Crystal record: Au3Ag2Sn (C2/m)

This crystal was modelled from Au3In2Sn (C2; itself made from Au5Sn by substitution) by replacing In by Ag.

How was it computed?
VASP relaxed the cell in PBEsol, with PBE PAW potentials (Ag, Sn_d, Au), a 450 eV cutoff, Gaussian smearing of 0.1 eV. A copy was also relaxed with the machine-learned potential PET-OMat-S.

Computing times, on virtual CPUs of a shared server
Method | k-points | One run
PBEsol (VASP) | 8×8×6 | 3.4 min on 1 CPU
LAK (VASP) | 8×8×6 | 7.6 min on 2 CPUs
PET-OMat-S | n/a | under 1 s on 1 CPU
One run is the wall time to compute the 6-atom cell from scratch, at fixed geometry with those k-points, plus any analysis of its bands, orbitals and charges, which differs between methods.

The cell's proportions changed by 25% as it relaxed. A machine-learned potential finds that this structure, once disturbed, distorts and gains at least 8 meV per atom. The density of states is a broadened average over interpolated bands, and can be 20% or more from the value at the Fermi level itself. In a related crystal, the density of states at E_F still moved on a denser k-mesh.

Where are the atoms?
The crystal is monoclinic (C2/m). Its primitive cell in fractional coordinates:
a, b, c = 5.09, 5.09, 5.703 Å; α, β, γ = 116.33°, 116.33°, 57.45°
Ag 0.4194 0.2528 0.4945
Ag 0.7472 0.5806 0.5055
Sn 0.0833 0.9167 0
Au 0.7534 0.5868 0.0151
Au 0.0833 0.9167 0.5
Au 0.4132 0.2466 0.9849

What is known of its stability?
At 0 K, PET-OMat-S finds almost no stiffness against one strain.

What does the calculation predict?
Formation energy (eV/atom): PBEsol gives −0.063, PET-OMat-S gives −0.080
Volume per atom (Å³): PBEsol gives 17.91, PET-OMat-S gives 19.01
Density of states at E_F (states/eV per atom): PBEsol gives 0.24

It has no band gap in PBEsol.